Relaxed structures: CuSnO2

Sheets with different numbers of (001) layers were taken from layered CuSnO2, stacked as in the bulk. Indices refer to the conventional cell of the ordered crystal (P4mm). Each sheet stands free in vacuum, and its atoms and in-plane lattice relaxed.

A sheet of CuSnO2 (P4mm), 5 layers, relaxed in PBE+D3(BJ) (VASP):
20
Lattice="3.8606 0 0 0 3.8606 0 0 0 31.0196" pbc="T T F"
Sn 1.93 1.93 6.665
O 1.93 0 7.839
O 0 1.93 7.839
Cu 0 0 8.199
Sn 1.93 1.93 10.791
O 1.93 0 11.968
O 0 1.93 11.968
Cu 0 0 12.31
Sn 1.93 1.93 14.77
O 1.93 0 15.932
O 0 1.93 15.932
Cu 0 0 16.28
Sn 1.93 1.93 18.742
O 1.93 0 19.895
O 0 1.93 19.895
Cu 0 0 20.246
Sn 1.93 1.93 22.829
O 1.93 0 23.994
O 0 1.93 23.994
Cu 0 0 24.325
